Relaxed structures: Pt5Sn2

The amount of Bi in Pt5Sn2 was varied, by putting it in place of one Sn atom (12-fold site) in cells of 28 and 14 atoms. In each cell the atoms and the lattice relaxed.

Pt5Sn2 (P4/mmm), relaxed in r2SCAN+D3(BJ)-ATM+SOC (our DFT code):
{"group": "P4/mmm", "cell": {"a": 4.003, "c": 7.598}, "sites": [["Pt", "1a", 0, 0, 0], ["Pt", "4i", 0, 0.5, 0.2619], ["Sn", "1b", 0, 0, 0.5], ["Sn", "1c", 0.5, 0.5, 0]]}

Bi substituting for Sn (12-fold site) in Pt5Sn2 (P4/mmm), 12.5% Bi, relaxed in r2SCAN (our DFT code):
{"group": "I4/mmm", "cell": {"a": 8.069, "c": 15.252}, "sites": [["Bi", "2b", 0, 0, 0.5], ["Pt", "8h", 0.2451, 0.2451, 0], ["Pt", "16n", 0, 0.2487, 0.1324], ["Pt", "16n", 0, 0.2555, 0.3674], ["Sn", "2a", 0, 0, 0], ["Sn", "4c", 0, 0.5, 0], ["Sn", "8f", 0.25, 0.25, 0.25]]}

Bi substituting for Sn (12-fold site) in Pt5Sn2 (P4/mmm), 12.5% Bi, relaxed in PBEsol (our DFT code):
{"group": "I4/mmm", "cell": {"a": 8.016, "c": 15.238}, "sites": [["Bi", "2b", 0, 0, 0.5], ["Pt", "8h", 0.2454, 0.2454, 0], ["Pt", "16n", 0, 0.2488, 0.132], ["Pt", "16n", 0, 0.2551, 0.3677], ["Sn", "2a", 0, 0, 0], ["Sn", "4c", 0, 0.5, 0], ["Sn", "8f", 0.25, 0.25, 0.25]]}

Bi substituting for Sn (12-fold site) in Pt5Sn2 (P4/mmm), 12.5% Bi, relaxed in SG4 (VASP):
{"group": "I4/mmm", "cell": {"a": 8.009, "c": 15.211}, "sites": [["Bi", "2b", 0, 0, 0.5], ["Pt", "8h", 0.2457, 0.2457, 0], ["Pt", "16n", 0, 0.2488, 0.1318], ["Pt", "16n", 0, 0.255, 0.3678], ["Sn", "2a", 0, 0, 0], ["Sn", "4c", 0, 0.5, 0], ["Sn", "8f", 0.25, 0.25, 0.25]]}

Bi substituting for Sn (12-fold site) in Pt5Sn2 (P4/mmm), 12.5% Bi, relaxed in r2SCAN+D3(BJ)-ATM+SOC (our DFT code):
{"group": "I4/mmm", "cell": {"a": 8.034, "c": 15.241}, "sites": [["Bi", "2a", 0, 0, 0], ["Pt", "8h", 0.2448, 0.2448, 0.5], ["Pt", "16n", 0, 0.2489, 0.3678], ["Pt", "16n", 0, 0.2552, 0.1323], ["Sn", "2b", 0, 0, 0.5], ["Sn", "4c", 0, 0.5, 0], ["Sn", "8f", 0.25, 0.25, 0.25]]}

Bi substituting for Sn (12-fold site) in Pt5Sn2 (P4/mmm), 12.5% Bi, relaxed in HSE06 (our DFT code):
{"group": "I4/mmm", "cell": {"a": 8.079, "c": 15.085}, "sites": [["Bi", "2b", 0, 0, 0.5], ["Pt", "8h", 0.2459, 0.2459, 0], ["Pt", "16n", 0, 0.2489, 0.1326], ["Pt", "16n", 0, 0.2549, 0.3671], ["Sn", "2a", 0, 0, 0], ["Sn", "4c", 0, 0.5, 0], ["Sn", "8f", 0.25, 0.25, 0.25]]}

Bi substituting for Sn (12-fold site) in Pt5Sn2 (P4/mmm), 25% Bi, relaxed in r2SCAN (our DFT code):
{"group": "I4/mmm", "cell": {"a": 5.704, "c": 15.424}, "sites": [["Bi", "2a", 0, 0, 0], ["Pt", "4c", 0, 0.5, 0], ["Pt", "16m", 0.2458, 0.2458, 0.3663], ["Sn", "2b", 0, 0, 0.5], ["Sn", "4d", 0, 0.5, 0.25]]}

Bi substituting for Sn (12-fold site) in Pt5Sn2 (P4/mmm), 25% Bi, relaxed in PBEsol (our DFT code):
{"group": "I4/mmm", "cell": {"a": 5.668, "c": 15.393}, "sites": [["Bi", "2a", 0, 0, 0], ["Pt", "4c", 0, 0.5, 0], ["Pt", "16m", 0.246, 0.246, 0.3667], ["Sn", "2b", 0, 0, 0.5], ["Sn", "4d", 0, 0.5, 0.25]]}

Bi substituting for Sn (12-fold site) in Pt5Sn2 (P4/mmm), 25% Bi, relaxed in SG4 (VASP):
{"group": "I4/mmm", "cell": {"a": 5.665, "c": 15.361}, "sites": [["Bi", "2a", 0, 0, 0], ["Pt", "4c", 0, 0.5, 0], ["Pt", "16m", 0.2461, 0.2461, 0.3669], ["Sn", "2b", 0, 0, 0.5], ["Sn", "4d", 0, 0.5, 0.25]]}

Bi substituting for Sn (12-fold site) in Pt5Sn2 (P4/mmm), 25% Bi, relaxed in r2SCAN+D3(BJ)-ATM+SOC (our DFT code):
{"group": "I4/mmm", "cell": {"a": 5.677, "c": 15.422}, "sites": [["Bi", "2a", 0, 0, 0], ["Pt", "4c", 0, 0.5, 0], ["Pt", "16m", 0.2459, 0.2459, 0.3665], ["Sn", "2b", 0, 0, 0.5], ["Sn", "4d", 0, 0.5, 0.25]]}

Bi substituting for Sn (12-fold site) in Pt5Sn2 (P4/mmm), 25% Bi, relaxed in HSE06 (our DFT code):
{"group": "I4/mmm", "cell": {"a": 5.716, "c": 15.207}, "sites": [["Bi", "2a", 0, 0, 0], ["Pt", "4c", 0, 0.5, 0], ["Pt", "16m", 0.2462, 0.2462, 0.3663], ["Sn", "2b", 0, 0, 0.5], ["Sn", "4d", 0, 0.5, 0.25]]}
